Orthorhombic Mo2WN3 from first principles

Mo2WN3 was modelled from Mo2CrN3 (Cmc21; itself made from MoN by substitution) by replacing Cr by W.

Method
We optimised the atoms and lattice with plane-wave PBEsol, keeping the symmetry. For comparison we relaxed it with the machine-learned potential MACE-MPA-0 and r2SCAN.

Computing times, on virtual CPUs of a shared Intel Xeon (Granite Rapids) server
Method | k-points | One run
PBEsol | 10×6×10 | 2.5 min on 2 CPUs
r2SCAN | 10×6×10 | 2.2 min on 2 CPUs
MACE-MPA-0 | n/a | under 1 s on 1 CPU
One run is the wall time to compute the 12-atom cell from scratch, at fixed geometry with those k-points, plus any analysis of its bands, orbitals and charges, which differs between methods.

A machine-learned potential finds that this structure, once disturbed, distorts and gains at least 10 meV per atom. The density of states is a broadened average over interpolated bands, and can be 20% or more from the value at the Fermi level itself.

Structure
{"space_group": "Cmc21 (No. 36)", "abc_angstrom": [2.831, 14.679, 5.677], "angles": [90, 90, 90], "sites": [["N", "4a", 0, 0.4438, 0.2527], ["N", "4a", 0, 0.1118, 0.2471], ["N", "4a", 0, 0.2221, 0.7503], ["W", "4a", 0, 0.3334, 0.4998], ["Mo", "4a", 0, 0.0004, 0.5003], ["Mo", "4a", 0, 0.6662, 0.4998]]}

Properties
Property | PBEsol | MACE-MPA-0 | r2SCAN
Formation energy (eV/atom) | −0.535 | −0.329 | −0.415
Volume per atom (Å³) | 9.83 | 9.93 | 9.99
Bulk modulus (GPa) | n/a | 431 | n/a
Density of states within 0.4 eV of E_F (states/eV per atom) | 0.45 | n/a | 0.44

It has no band gap in PBEsol, and the states at the Fermi level are mainly Mo d and W d.

Stability
At 0 K, MACE-MPA-0 finds no imaginary vibration in a supercell of 24 atoms.